Relaxed structures: Si6C5Ge

Shear strain was applied to Si6C5Ge between [100] and [010]. The strain is the decrease of the right angle between them, in hundredths of a radian. Indices refer to the conventional cell of the ordered crystal (Cm). On the cubic axes of the simpler crystal in which C and Ge aren't told apart, [010] is of the type <110> and [100] is of the type <552>. Only the atoms relaxed in the strained cells.

Si6C5Ge (Cm), relaxed in PBE (VASP):
{"group": "Cm", "cell": {"a": 16.951, "b": 3.163, "c": 5.653, "beta": 109.15}, "sites": [["C", "2a", 0.0037, 0.5, 0.4959], ["C", "2a", 0.0062, 0, 0.0111], ["C", "2a", 0.1611, 0.5, 0.3213], ["C", "2a", 0.162, 0, 0.8348], ["C", "2a", 0.3339, 0.5, 0.1685], ["Ge", "2a", 0.3294, 0, 0.6544], ["Si", "2a", 0.0406, 0, 0.7102], ["Si", "2a", 0.0441, 0.5, 0.2073], ["Si", "2a", 0.1891, 0, 0.5254], ["Si", "2a", 0.2073, 0.5, 0.0403], ["Si", "2a", 0.3826, 0, 0.3446], ["Si", "2a", 0.3902, 0.5, 0.9362]]}

Si6C5Ge (Cm), +1.5% shear strain between [100] and [010], relaxed in PBE (VASP):
12
Lattice="0.0233 3.1616 0.0005 1.857 0.0128 -5.3407 -8.4884 -1.6445 -0.0041" pbc="T T T"
C -6.524 1.531 -5.285
Si -3.181 -0.028 -5.128
C -1.271 -0.004 -4.442
Si -6.257 -0.05 -4.237
C -4.486 -0.04 -3.627
Si -0.761 1.578 -3.501
C -7.478 -0.055 -2.696
Si -4.379 1.539 -2.537
Ge -2.239 1.57 -1.848
Si -7.239 1.526 -1.551
C -5.412 1.537 -0.885
Si -1.743 -0.011 -0.341

Si6C5Ge (Cm), +3% shear strain between [100] and [010], relaxed in PBE (VASP):
12
Lattice="0.047 3.1616 0.0005 1.857 0.0267 -5.3407 -8.5002 -1.7081 -0.0041" pbc="T T T"
C -6.512 1.483 -5.286
Si -3.181 -0.056 -5.128
C -1.271 -0.007 -4.442
Si -6.257 -0.098 -4.237
C -4.486 -0.08 -3.627
Si -0.75 1.577 -3.5
C -7.478 -0.109 -2.696
Si -4.367 1.497 -2.536
Ge -2.227 1.56 -1.847
Si -7.227 1.473 -1.551
C -5.4 1.494 -0.885
Si -1.743 -0.022 -0.341

Si6C5Ge (Cm), +4.5% shear strain between [100] and [010], relaxed in PBE (VASP):
12
Lattice="0.0707 3.1616 0.0005 1.857 0.0407 -5.3407 -8.5121 -1.7717 -0.0041" pbc="T T T"
C -6.5 1.435 -5.286
Si -3.18 -0.083 -5.128
C -1.271 -0.01 -4.442
Si -6.257 -0.147 -4.237
C -4.485 -0.119 -3.627
Si -0.738 1.576 -3.499
C -7.478 -0.163 -2.697
Si -4.354 1.455 -2.536
Ge -2.216 1.55 -1.847
Si -7.216 1.419 -1.552
C -5.389 1.45 -0.885
Si -1.744 -0.033 -0.342
